Hexagonal TlCr3TaO9 from first principles

The starting structure is that of TlGe3TaO9 (P-6c2), with Ge replaced by Cr.

VASP relaxed the atoms and the lattice in PBE+U, with PBE PAW potentials (O, Cr_pv, Ta_pv, Tl_d), a 520 eV cutoff, Gaussian smearing of 0.05 eV, U = 3.7 eV on Cr d and 4×4×2 k-points along the computed cell's own vectors. r2SCAN was run once at that geometry, with no U, from the same starting spins. Its potential for Cr has the 3p shell in the core. The spins are collinear and spin–orbit coupling is left out, so no moment has an orbital part. An atom's moment is the part within a sphere round it, so the atoms' moments needn't add up to the cell's. In a test, such moments on V to Ni lay typically 0.2 to 0.4 μB from measured ordered moments. In a test, a search of spin orders like the one below ended with antiparallel spins for three in four known antiferromagnets, and with parallel ones for seven in eight ferromagnets.

Computing times, on virtual CPUs of a shared Intel Xeon server
Method | k-points | Work | Runs | Total CPU time
PBE+U (VASP) | 4×4×2 | 1 cell of 28 atoms, relaxed | 4 | 2.7 h
r2SCAN (VASP) | 4×4×2 | 1 cell of 28 atoms, fixed geometry | 1 | 52 min
A total includes any relaxation, mostly from another method's geometry, and further runs for band edges, spin states, other properties or references, whose cells and meshes can differ.

The PBE+U formation energy is against the pure elements, each relaxed by the same method but with no U on Cr. It includes the fitted corrections of Wang et al. (2021) that the Materials Project uses: −0.687 eV for each O and −1.999 eV for each Cr. In a test on known compounds, such values lay typically 0.05 eV per atom from measured enthalpies, and over 0.18 in one case of ten. It doesn't show whether the crystal is stable against other compounds.

Property | Method and value
Net spin moment of the 28-atom cell | PBE+U gives 12.00 μB, r2SCAN gives 12.00 μB
Formation energy | PBE+U gives −2.170 eV/atom
Volume | PBE+U gives 16.90 Å³ per atom

In PBE+U the state given has parallel spins, and a gap at the computed k-points. Its spins started with sizes of 4 μB on Cr. The crystal was first relaxed from a start with parallel spins, and two other patterns of signs were then tried at that geometry. The first state is the one given. The nearest other had antiparallel spins that cancel, and lay 4 meV per atom of Cr above it. So small a difference leaves the true order open. The relaxation kept the symmetry of the atoms and their starting spins. Any distortions of under 0.02 Å were then averaged out.

The crystal is hexagonal, P-6c2 (No. 188), with a = 7.210 Å, c = 10.510 Å. These and the sites are of the conventional cell, and the computed one has 28 atoms.

Element | Site | Position | Spin moment in PBE+U (μB) | Spin moment in r2SCAN (μB)
O | 6k | 0.2635, 0.4056, 1/4 | −0.07 | −0.04
O | 12l | 0.4384, 0.1073, 0.1083 | −0.04 | −0.01
Cr | 6k | 0.0384, 0.4519, 1/4 | 2.07 | 1.95
Ta | 2e | 2/3, 1/3, 0 | 0.07 | 0.10
Tl | 2a | 0, 0, 0 | 0.00 | 0.00